Relaxed structures: MgZn4S4Se

One point defect at a time was put into MgZn4S4Se: S vacancy (site 4 of 4); Zn vacancy (site 1 of 4); Zn vacancy (site 4 of 4). The perfect cell has 30 atoms. Its lattice was held, and the atoms relaxed.

MgZn4S4Se (Cm), relaxed in PBEsol (VASP):
{"group": "Cm", "cell": {"a": 6.694, "b": 3.865, "c": 16.001, "beta": 98.02}, "sites": [["Mg", "2a", 0.4657, 0, 0.397], ["S", "2a", 0.0177, 0.5, 0.5519], ["S", "2a", 0.0489, 0, 0.1483], ["S", "2a", 0.2804, 0.5, 0.3412], ["S", "2a", 0.3183, 0, 0.9555], ["Se", "2a", 0.4177, 0.5, 0.7523], ["Zn", "2a", 0.0003, 0, 0.0016], ["Zn", "2a", 0.231, 0.5, 0.1946], ["Zn", "2a", 0.27, 0, 0.8091], ["Zn", "2a", 0.3666, 0.5, 0.5985]]}

A neutral S vacancy (site 4 of 4) in MgZn4S4Se (Cm), 30-atom cell, relaxed in PBEsol (VASP):
29
Lattice="-5.7969 -3.3469 0 5.7969 -3.3469 0 1.9323 1.1156 15.8445" pbc="T T T"
Zn -2.058 -3.405 0.003
Zn 1.82 -3.427 0.003
Zn -0.209 -0.121 0.538
S -1.839 -3.385 2.325
S 1.946 -3.247 2.325
Zn 4.172 -2.49 2.829
Zn -0.07 -1.835 2.829
Zn -3.397 -1.961 3.209
S 3.997 -2.233 5.217
S 0.065 -2.116 5.217
S -3.766 -2.175 5.438
Mg 0.037 -4.353 6.178
Mg 2.045 -1.138 6.178
Mg -1.794 -1.036 6.312
S -0.026 -4.458 8.677
S 1.923 -1.14 8.677
S -1.925 -1.111 8.761
Zn -3.888 -2.245 9.434
Zn 0.002 -2.253 9.523
Zn 3.847 -2.219 9.523
Se -3.937 -2.273 11.888
Se -0.069 -2.292 11.984
Se 3.778 -2.261 11.984
Zn -0.054 -0.031 12.849
Zn -2.05 -3.365 12.919
Zn 1.858 -3.44 12.919
S -0.085 -0.049 15.174
S 1.811 -3.507 15.26
S 3.665 -0.025 15.26

A neutral Zn vacancy (site 1 of 4) in MgZn4S4Se (Cm), 30-atom cell, spin-polarized, relaxed in PBEsol (VASP):
29
Lattice="-5.7969 -3.3469 0 5.7969 -3.3469 0 1.9323 1.1156 15.8445" pbc="T T T"
S -1.931 -3.348 2.327
S 1.932 -3.345 2.327
S 0.003 0.001 2.326
Zn -3.861 -2.229 3.066
Zn -0.002 -2.228 3.065
Zn 3.866 -2.234 3.065
S -3.866 -2.232 5.402
S 0.001 -2.229 5.402
S 3.867 -2.231 5.402
Mg 0.001 -4.459 6.301
Mg -1.933 -1.116 6.3
Mg 1.936 -1.116 6.301
S -0.001 -4.458 8.771
S -1.937 -1.118 8.771
S 1.936 -1.118 8.771
Zn -3.865 -2.232 9.547
Zn -0.001 -2.231 9.547
Zn 3.864 -2.232 9.547
Se -4.023 -2.323 11.979
Se 4.022 -2.323 11.979
Se -0.001 -2.049 11.979
Zn -1.933 -3.347 12.793
Zn 1.931 -3.347 12.793
S -0.001 -0.001 15.04
S -1.933 -3.348 15.117
S 1.931 -3.347 15.117
Zn 3.919 -2.264 15.823
Zn -0.001 -2.168 15.823
Zn 1.876 1.083 15.822

A neutral Zn vacancy (site 4 of 4) in MgZn4S4Se (Cm), 30-atom cell, spin-polarized, relaxed in PBEsol (VASP):
29
Lattice="-5.7969 -3.3469 0 5.7969 -3.3469 0 1.9323 1.1156 15.8445" pbc="T T T"
Zn -1.93 -3.346 0.019
Zn 1.934 -3.346 0.019
S -0.001 -0.001 2.244
S -1.932 -3.347 2.352
S 1.932 -3.347 2.352
Zn -3.918 -2.262 3.026
Zn 3.917 -2.261 3.028
Zn 0 -2.171 3.028
S -3.867 -2.233 5.382
S -0.001 -2.231 5.385
S 3.865 -2.232 5.385
Mg 0 -4.464 6.255
Mg -1.933 -1.116 6.254
Mg 1.931 -1.115 6.255
S 0 -4.464 8.74
S -1.936 -1.118 8.74
S 1.931 -1.115 8.74
Zn -3.866 -2.232 9.487
Zn -0.002 -2.232 9.472
Zn 3.863 -2.233 9.472
Se -3.863 -2.231 11.943
Se 0.001 -2.23 11.929
Se 3.866 -2.231 11.929
Zn -1.925 -3.35 12.93
Zn 1.933 -3.339 12.93
Zn -0.003 -0.002 12.931
S -1.914 -3.356 15.177
S 1.934 -3.327 15.177
S -0.015 -0.009 15.178
